FeSeS (P21212)

FeSeS was modelled from FeSe2 (Pnnm) by making a 2 + 2 superlattice of Se and S (001) planes.

How was it computed?
Structure relaxed by PBEsol in the program VASP. Relaxed separately: the machine-learned potential PET-OMat-S.

Computing times, on virtual CPUs of a shared server
Method | k-points | One run
PBEsol (VASP) | 5×4×4 | 3.4 min on 1 CPU
PET-OMat-S | n/a | under 1 s on 1 CPU
One run is the wall time to compute the 12-atom cell from scratch, at fixed geometry with those k-points, plus any analysis of its bands, orbitals and charges, which differs between methods.

The properties listed below are for a state with no moment on Fe. The formation energy's elemental references include the S8 molecule. For the thermal conductivity, force constants were fitted to randomly displaced supercells, with k-meshes of their own, for the phonons' Boltzmann equation with three-phonon, four-phonon and isotope scattering. The crystal is perfect, ordered and at its 0 K volume, and conduction by electrons is left out. With PBEsol, half of 51 measured crystals came within a fifth and nine in ten within a factor of 1.7, not counting the softest and most anharmonic, for which no value is given. A random alloy can conduct several times less than an ordered one. A learned potential lacks long-range dipole forces, and is typically 10 to 25% from DFT.

Where are the atoms?
The crystal is orthorhombic (P21212). Its primitive cell in fractional coordinates:
a, b, c = 4.566, 5.531, 6.895 Å; α, β, γ = 90°, 90°, 90°
Fe 0 0 0.0113
Fe 0 0 0.4885
Fe 0.5 0.5 0.2387
Fe 0.5 0.5 0.7615
S 0.789 0.6287 0.0026
S 0.211 0.3713 0.0026
S 0.289 0.8713 0.2474
S 0.711 0.1287 0.2474
Se 0.7814 0.6317 0.4974
Se 0.2186 0.3683 0.4974
Se 0.2814 0.8683 0.7526
Se 0.7186 0.1317 0.7526

What is known of its stability?
At 0 K, PBEsol finds no imaginary vibration at the zone centre.

What does the calculation predict?
Property | Method and value
Band gap (eV) | PBEsol gives 0.44
Formation energy (eV/atom) | PBEsol gives −0.548, PET-OMat-S gives −0.405
Volume per atom (Å³) | PBEsol gives 14.51, PET-OMat-S gives 15.16
Mean lattice thermal conductivity at 300 K (W/(m K)) | PBEsol gives 21.4, PET-OMat-S gives 15.8

In PBEsol the gap is indirect; the conduction edge is mainly Fe d.